Crystal record: Ga2Al3N4P (I-4m2)

The starting structure is that of AlN (F-43m), with 2/5 of the Al replaced by Ga and 1/5 of the N replaced by P in one ordered arrangement.

Method
The geometry is from r2SCAN (our DFT code, 500 eV cutoff) under symmetry constraints. Values from PBEsol (our DFT code) and the machine-learned potential SevenNet-l3i5 follow a separate relaxation.

Computing times, on virtual CPUs of a shared AMD EPYC server
Method | k-points | One run
r2SCAN (our DFT code) | 9×9×9 | 81 s on 1 CPU
r2SCAN (VASP) | 9×9×9 | not given
PBEsol (our DFT code) | 9×9×9 | 37 s on 1 CPU
MVS (VASP) | 9×9×9 | not given
mBJ (VASP) | 9×9×9 | not given
TPSSh (VASP) | 4×4×4 | not given
HSE06 (VASP) | 4×4×4 | not given
SevenNet-l3i5 | n/a | under 1 s on 1 CPU
One run is the wall time to compute the 10-atom cell from scratch, at fixed geometry with those k-points, plus any analysis of its bands, orbitals and charges, which differs between methods. Semilocal runs correct the energies, forces and stresses of HSE06 (VASP) for a coarse k-mesh, and a single run's time leaves them out.

The formation energy's elemental references include orthorhombic P. The hardness isn't simulated, but is estimated as 0.151 times the shear modulus, by Teter's empirical rule. In tests on known covalent crystals, that was typically within 20% of the measured hardness, and at times 50% off. It leaves out the hardening of real samples by alloying, dopants and other defects. The density of states is a broadened average over interpolated bands, and can be 20% or more from the value at the Fermi level itself.

Structure
{"space_group": "I-4m2 (No. 119)", "abc_angstrom": [3.293, 3.293, 22.531], "angles": [90, 90, 90], "sites": [["N", "4f", 0.5, 0, 0.1326], ["N", "4f", 0, 0.5, 0.0445], ["Al", "4e", 0, 0, 0.4111], ["Al", "2a", 0, 0, 0], ["P", "2c", 0, 0.5, 0.25], ["Ga", "4e", 0, 0, 0.1822]]}

Al has 4 N at 1.92 to 1.93 Å; Ga has 2 N at 1.99 and 2 P at 2.25 Å.

Properties
Property | r2SCAN | PBEsol | SevenNet-l3i5
Formation energy (eV/atom) | −1.021 | −0.909 | −0.893
Bulk modulus (GPa) | n/a | 163 | 144
Vickers hardness estimate (GPa) | n/a | 13.0 | 9.1
Density of states within 0.4 eV of E_F (states/eV per atom) | n/a | 0.04 | n/a
Shear modulus (GPa) | n/a | 86 | 60

Stability
At 0 K, PBEsol finds no imaginary vibration at the zone centre.